Tetragonal CaY2Zn2 from first principles

The starting structure is a calculated one from the Alexandria database (agm002967535).

Method
The geometry is from r2SCAN (our DFT code, 500 eV cutoff) under symmetry constraints. Single-point runs followed with the hybrid HSE06 (our DFT code). Values from PBEsol (our DFT code) and the machine-learned potential PET-OMAD-S follow a separate relaxation.

Computing times, on virtual CPUs of a shared AMD EPYC server
Method | k-points | One run
r2SCAN (our DFT code) | 4×4×9 | 58 s on 1 CPU
r2SCAN (VASP) | 4×4×9 | not given
PBEsol (our DFT code) | 4×4×9 | 39 s on 1 CPU
r2SCAN+rVV10 (our DFT code) | 4×4×9 | 78 s on 1 CPU
HSE06 (our DFT code) | 4×4×9 | 48 s on 6 CPUs
HISS (our DFT code) | 4×4×9 | 44 s on 6 CPUs
PET-OMAD-S | n/a | under 1 s on 1 CPU
One run is the wall time to compute the 10-atom cell from scratch, at fixed geometry with those k-points, plus any analysis of its bands, orbitals and charges, which differs between methods.

HSE06 tends to make a metal's bands too wide and its moments too large, so a GGA is often nearer to measurement. The density of states is a broadened average over interpolated bands, and can be 20% or more from the value at the Fermi level itself.

Properties
Property | r2SCAN | HSE06 | PBEsol | PET-OMAD-S
Formation energy (eV/atom) | −0.237 | n/a | −0.199 | −0.226
Volume per atom (Å³) | 26.08 | n/a | 24.96 | 24.83
Bulk modulus (GPa) | n/a | n/a | 48 | 46
Density of states at E_F (states/eV per atom) | 1.05 | 0.83 | 1.22 | n/a
Shear modulus (GPa) | n/a | n/a | 18 | 15
Debye temperature from elasticity (K) | n/a | n/a | 225 | 209

It has no band gap in r2SCAN. It has none in HSE06 or HISS either.

Stability
At 0 K, PBEsol finds no imaginary vibration at the zone centre, though PET-OMAD-S finds it unstable, with imaginary vibration in a supercell of 20 atoms (down to 26i cm⁻¹).

Structure
data_CaY2Zn2
_symmetry_space_group_name_H-M 'P4/mbm'
_symmetry_Int_Tables_number 127
_cell_length_a 8.264
_cell_length_b 8.264
_cell_length_c 3.819
_cell_angle_alpha 90
_cell_angle_beta 90
_cell_angle_gamma 90
loop_
_atom_site_label
_atom_site_fract_x
_atom_site_fract_y
_atom_site_fract_z
Ca1 0 0 0
Zn1 0.1325 0.3675 0
Y1 0.3396 0.1604 0.5